Relaxed structures: CrFeCo2

One point defect at a time was put into CrFeCo2: Cr-on-Fe antisite; Co vacancy (site 2 of 2). The perfect cell has 32 atoms. Its lattice was held, and the atoms relaxed.

CrFeCo2 (I-4m2), spin-polarized, relaxed in r2SCAN (doubtful):
{"group": "I-4m2", "cell": {"a": 3.552, "c": 7.272}, "sites": [["Co", "2b", 0, 0, 0.5], ["Co", "2d", 0, 0.5, 0.75], ["Cr", "2a", 0, 0, 0], ["Fe", "2c", 0, 0.5, 0.25]]}

A neutral Cr-on-Fe antisite in CrFeCo2 (I-4m2), 32-atom cell, spin-polarized, relaxed in PBEsol (doubtful):
{"group": "P-4m2", "cell": {"a": 6.924, "c": 6.994}, "sites": [["Co", "1c", 0.5, 0.5, 0.5], ["Co", "1d", 0, 0, 0.5], ["Co", "2g", 0, 0.5, 0.5012], ["Co", "4h", 0.2498, 0.2498, 0], ["Co", "4j", 0, 0.2471, 0.7509], ["Co", "4k", 0.2521, 0.5, 0.2507], ["Cr", "1a", 0, 0, 0], ["Cr", "4j", 0, 0.2541, 0.2538], ["Cr", "4k", 0.2479, 0.5, 0.7506], ["Fe", "1b", 0.5, 0.5, 0], ["Fe", "2g", 0, 0.5, 0.0004], ["Fe", "4i", 0.2497, 0.2497, 0.5]]}

A neutral Cr-on-Fe antisite in CrFeCo2 (I-4m2), 32-atom cell, spin-polarized, relaxed in r2SCAN (doubtful):
{"group": "P-4m2", "cell": {"a": 7.103, "c": 7.272}, "sites": [["Co", "1c", 0.5, 0.5, 0.5], ["Co", "1d", 0, 0, 0.5], ["Co", "2g", 0, 0.5, 0.5], ["Co", "4h", 0.2559, 0.2559, 0], ["Co", "4j", 0, 0.254, 0.7483], ["Co", "4k", 0.2505, 0.5, 0.2521], ["Cr", "1a", 0, 0, 0], ["Cr", "4j", 0, 0.2498, 0.2484], ["Cr", "4k", 0.2515, 0.5, 0.7479], ["Fe", "1b", 0.5, 0.5, 0], ["Fe", "2g", 0, 0.5, 0.0004], ["Fe", "4i", 0.2497, 0.2497, 0.5]]}

A neutral Co vacancy (site 2 of 2) in CrFeCo2 (I-4m2), 32-atom cell, spin-polarized, relaxed in PBEsol (doubtful):
{"group": "P-4m2", "cell": {"a": 6.924, "c": 6.994}, "sites": [["Co", "1a", 0, 0, 0], ["Co", "2g", 0, 0.5, 0.9975], ["Co", "4i", 0.2488, 0.2488, 0.5], ["Co", "4j", 0, 0.2497, 0.2494], ["Co", "4k", 0.2506, 0.5, 0.7499], ["Cr", "4j", 0, 0.2493, 0.751], ["Cr", "4k", 0.2542, 0.5, 0.2474], ["Fe", "1c", 0.5, 0.5, 0.5], ["Fe", "1d", 0, 0, 0.5], ["Fe", "2g", 0, 0.5, 0.4945], ["Fe", "4h", 0.2558, 0.2558, 0]]}

A neutral Co vacancy (site 2 of 2) in CrFeCo2 (I-4m2), 32-atom cell, spin-polarized, relaxed in r2SCAN (doubtful):
{"group": "P-4m2", "cell": {"a": 7.103, "c": 7.272}, "sites": [["Co", "1a", 0, 0, 0], ["Co", "2g", 0, 0.5, 0.0003], ["Co", "4i", 0.252, 0.252, 0.5], ["Co", "4j", 0, 0.2494, 0.2503], ["Co", "4k", 0.2487, 0.5, 0.7528], ["Cr", "4j", 0, 0.253, 0.747], ["Cr", "4k", 0.2576, 0.5, 0.2404], ["Fe", "1c", 0.5, 0.5, 0.5], ["Fe", "1d", 0, 0, 0.5], ["Fe", "2g", 0, 0.5, 0.4869], ["Fe", "4h", 0.2484, 0.2484, 0]]}
